Orthorhombic Ba3Rh3Cu2IrSn6 from first principles

This crystal was built from BaRhIrSn2 (I-4m2) by replacing 66.7% of the Ir by Cu in an ordered pattern.

r2SCAN: meta-GGA DFT, gave the structure
PBEsol: plane-wave DFT, relaxed for itself
PET-MAD-S 1.6: machine-learned potential, relaxed for itself

Computing times, on virtual CPUs of a shared AMD EPYC server
Method | k-points | One run
r2SCAN | 9×9×9 | 2.8 min on 6 CPUs
PBEsol | 9×9×9 | 5.7 min on 2 CPUs
r2SCAN+SOC | 9×9×9 | 5.3 min on 16 CPUs
PET-MAD-S 1.6 | n/a | under 1 s on 1 CPU
One run is the wall time to compute the 15-atom cell from scratch, at fixed geometry with those k-points, plus any analysis of its bands, orbitals and charges, which differs between methods.

A machine-learned potential finds that this structure, once disturbed, distorts and gains at least 11 meV per atom. The density of states is a broadened average over interpolated bands, and can be 20% or more from the value at the Fermi level itself.

The crystal is orthorhombic (F222). Its primitive cell in POSCAR format:
Ba3Rh3Cu2IrSn6
1.0
0 4.549 -4.549
-5.75 -2.2745 2.2745
0 4.7282 9.2773
Rh Sn Ba Cu Ir
3 6 3 2 1
Direct
0.9184 0.5 0.8369
0.25 0.5 0.5
0.5816 0.5 0.1631
0.9865 0.2932 0.6721
0.3066 0.2932 0.3279
0.6352 0.2704 0
0.3648 0.7296 0
0.6856 0.7068 0.6721
0.0213 0.7068 0.3279
0 0 0
0.3305 0 0.661
0.6695 0 0.339
0.4243 0.5 0.8486
0.0757 0.5 0.1514
0.75 0.5 0.5

At 0 K, PET-MAD-S 1.6 finds it unstable against strain.

Method | Formation energy (eV/atom) | Volume per atom (Å³) | Density of states within 0.4 eV of E_F (states/eV per atom)
r2SCAN | −0.496 | 24.42 | 0.57
PBEsol | −0.453 | 23.54 | 0.62
PET-MAD-S 1.6 | −0.518 | 24.25 | n/a

It has no band gap in r2SCAN, and the states at the Fermi level are mainly Sn p and Rh d.